Relaxed structures: ScHfPt4Si2

One point defect at a time was put into ScHfPt4Si2: Hf vacancy; Si-on-Pt antisite (site 1 of 2); Hf-on-Pt antisite (site 2 of 2). The perfect cell has 32 atoms. Its lattice was held, and the atoms relaxed.

A neutral Hf vacancy in ScHfPt4Si2 (Amm2), 32-atom cell, relaxed in r2SCAN:
{"group": "Cmm2", "cell": {"a": 7.58, "b": 13.823, "c": 9.698}, "sites": [["Hf", "2a", 0, 0, 0.1032], ["Hf", "4d", 0.2427, 0.5, 0.6044], ["Pt", "4e", 0, 0.0993, 0.4128], ["Pt", "4e", 0, 0.1487, 0.6877], ["Pt", "4e", 0, 0.3538, 0.6975], ["Pt", "4e", 0, 0.3983, 0.4163], ["Pt", "8f", 0.2409, 0.1012, 0.9116], ["Pt", "8f", 0.2453, 0.1494, 0.1925], ["Sc", "4c", 0.25, 0.25, 0.4999], ["Sc", "4e", 0, 0.2607, 0.9999], ["Si", "2a", 0, 0, 0.8179], ["Si", "2b", 0, 0.5, 0.8548], ["Si", "4c", 0.25, 0.25, 0.7837], ["Si", "4d", 0.2371, 0.5, 0.3108], ["Si", "4e", 0, 0.2487, 0.2814]]}

A neutral Hf vacancy in ScHfPt4Si2 (Amm2), 32-atom cell, relaxed in PBEsol:
{"group": "Cmm2", "cell": {"a": 7.549, "b": 13.787, "c": 9.622}, "sites": [["Hf", "2a", 0, 0, 0.1044], ["Hf", "4d", 0.2428, 0.5, 0.6054], ["Pt", "4e", 0, 0.099, 0.4124], ["Pt", "4e", 0, 0.149, 0.6874], ["Pt", "4e", 0, 0.3537, 0.6978], ["Pt", "4e", 0, 0.3984, 0.4172], ["Pt", "8f", 0.2407, 0.1012, 0.912], ["Pt", "8f", 0.2461, 0.1496, 0.192], ["Sc", "4c", 0.25, 0.25, 0.4987], ["Sc", "4e", 0, 0.2602, 0.9988], ["Si", "2a", 0, 0, 0.8185], ["Si", "2b", 0, 0.5, 0.8568], ["Si", "4c", 0.25, 0.25, 0.7826], ["Si", "4d", 0.2367, 0.5, 0.3114], ["Si", "4e", 0, 0.2489, 0.2807]]}

A neutral Si-on-Pt antisite (site 1 of 2) in ScHfPt4Si2 (Amm2), 32-atom cell, relaxed in r2SCAN:
32
Lattice="0 -7.5805 0 6.9114 -3.7902 0 0 0 9.6982" pbc="T T T"
Sc 0.014 -3.79 0.007
Sc 6.908 -3.79 0.002
Hf 3.451 -7.58 0.972
Hf 3.467 -3.79 1.085
Pt 5.494 -9.479 1.884
Pt 1.406 -5.7 1.887
Pt 5.494 -5.682 1.884
Pt 1.406 -1.88 1.887
Si 0.018 -3.79 2.715
Si 6.875 -3.79 2.759
Si 3.446 -9.466 3.161
Si 3.446 -5.695 3.161
Pt 2.021 -7.58 4.01
Pt 4.829 -7.58 3.973
Pt 2.078 -3.79 4.012
Pt 4.853 -3.79 4.076
Sc 6.86 -9.379 4.816
Sc 6.86 -5.782 4.816
Hf 3.472 -5.622 5.932
Hf 3.472 -1.958 5.932
Si 1.401 -7.58 6.288
Pt 5.436 -7.58 6.706
Pt 1.393 -3.79 6.719
Pt 5.814 -3.79 6.732
Si 0.018 -5.622 7.616
Si 0.018 -1.958 7.616
Si 3.275 -7.58 7.927
Si 3.511 -3.79 8.029
Pt 4.845 -9.46 8.872
Pt 4.845 -5.701 8.872
Pt 2.077 -5.65 8.899
Pt 2.077 -1.931 8.899

A neutral Si-on-Pt antisite (site 1 of 2) in ScHfPt4Si2 (Amm2), 32-atom cell, relaxed in PBEsol:
32
Lattice="0 -7.5491 0 6.8936 -3.7745 0 0 0 9.6224" pbc="T T T"
Hf 3.442 -7.549 0.982
Hf 3.456 -3.775 1.075
Pt 5.484 -9.439 1.866
Pt 1.398 -5.677 1.869
Pt 5.484 -5.659 1.866
Pt 1.398 -1.873 1.869
Si 0.016 -3.775 2.688
Si 6.858 -3.775 2.733
Si 3.437 -9.43 3.143
Si 3.437 -5.668 3.143
Pt 4.814 -7.549 3.948
Pt 2.019 -7.549 3.979
Pt 2.073 -3.775 3.983
Pt 4.838 -3.775 4.045
Sc 6.844 -9.344 4.772
Sc 6.844 -5.754 4.772
Hf 3.463 -5.608 5.891
Hf 3.463 -1.941 5.891
Si 1.385 -7.549 6.26
Pt 5.438 -7.549 6.653
Pt 1.39 -3.775 6.663
Pt 5.773 -3.775 6.676
Si 0.021 -5.603 7.548
Si 0.021 -1.946 7.548
Si 3.287 -7.549 7.879
Si 3.503 -3.775 7.962
Pt 4.831 -9.422 8.805
Pt 4.831 -5.676 8.805
Pt 2.075 -5.631 8.828
Pt 2.075 -1.919 8.828
Sc 0.011 -3.775 9.618
Sc 6.889 -3.775 9.617

A neutral Hf-on-Pt antisite (site 2 of 2) in ScHfPt4Si2 (Amm2), 32-atom cell, relaxed in r2SCAN:
32
Lattice="0 -7.5805 0 6.9114 -3.7902 0 0 0 9.6982" pbc="T T T"
Sc 6.909 -3.79 0.022
Hf 3.467 -7.58 0.997
Hf 3.429 -3.79 1.065
Pt 5.531 -9.432 1.813
Pt 5.531 -5.729 1.813
Pt 1.431 -5.722 1.885
Pt 1.431 -1.859 1.885
Si 0.061 -3.79 2.66
Si 6.787 -3.79 2.733
Si 3.521 -5.637 3.136
Si 3.521 -1.944 3.136
Pt 4.86 -7.58 4.009
Hf 2.071 -7.58 4.074
Pt 2.007 -3.79 4.073
Pt 4.761 -3.79 4.061
Sc 6.792 -9.416 4.807
Sc 6.792 -5.745 4.807
Hf 3.513 -5.585 5.928
Hf 3.513 -1.996 5.928
Pt 1.45 -7.58 6.601
Pt 5.511 -7.58 6.7
Pt 1.398 -3.79 6.761
Pt 5.548 -3.79 6.761
Si 0.018 -5.698 7.585
Si 0.018 -1.883 7.585
Si 3.45 -7.58 7.945
Si 3.442 -3.79 8.053
Pt 4.853 -9.477 8.835
Pt 4.853 -5.684 8.835
Pt 2.058 -5.711 8.86
Pt 2.058 -1.869 8.86
Sc 6.91 -7.58 9.633

A neutral Hf-on-Pt antisite (site 2 of 2) in ScHfPt4Si2 (Amm2), 32-atom cell, relaxed in PBEsol:
32
Lattice="0 -7.5491 0 6.8936 -3.7745 0 0 0 9.6224" pbc="T T T"
Sc 6.89 -3.775 0.01
Hf 3.453 -7.549 0.998
Hf 3.421 -3.775 1.06
Pt 5.517 -9.394 1.799
Pt 5.517 -5.705 1.799
Pt 1.417 -5.701 1.862
Pt 1.417 -1.848 1.862
Si 0.058 -3.775 2.64
Si 6.774 -3.775 2.706
Si 3.504 -5.62 3.116
Si 3.504 -1.93 3.116
Pt 4.845 -7.549 3.976
Pt 2.012 -3.775 4.034
Pt 4.755 -3.775 4.029
Hf 2.059 -7.549 4.064
Sc 6.781 -9.379 4.759
Sc 6.781 -5.719 4.759
Hf 3.504 -5.568 5.882
Hf 3.504 -1.981 5.882
Pt 1.438 -7.549 6.576
Pt 5.502 -7.549 6.644
Pt 1.392 -3.775 6.699
Pt 5.534 -3.775 6.702
Si 0.02 -5.671 7.519
Si 0.02 -1.878 7.519
Si 3.447 -7.549 7.893
Si 3.434 -3.775 7.989
Pt 4.841 -9.439 8.769
Pt 2.058 -5.682 8.796
Pt 4.841 -5.659 8.769
Pt 2.058 -1.867 8.796
Sc 6.891 -7.549 9.554
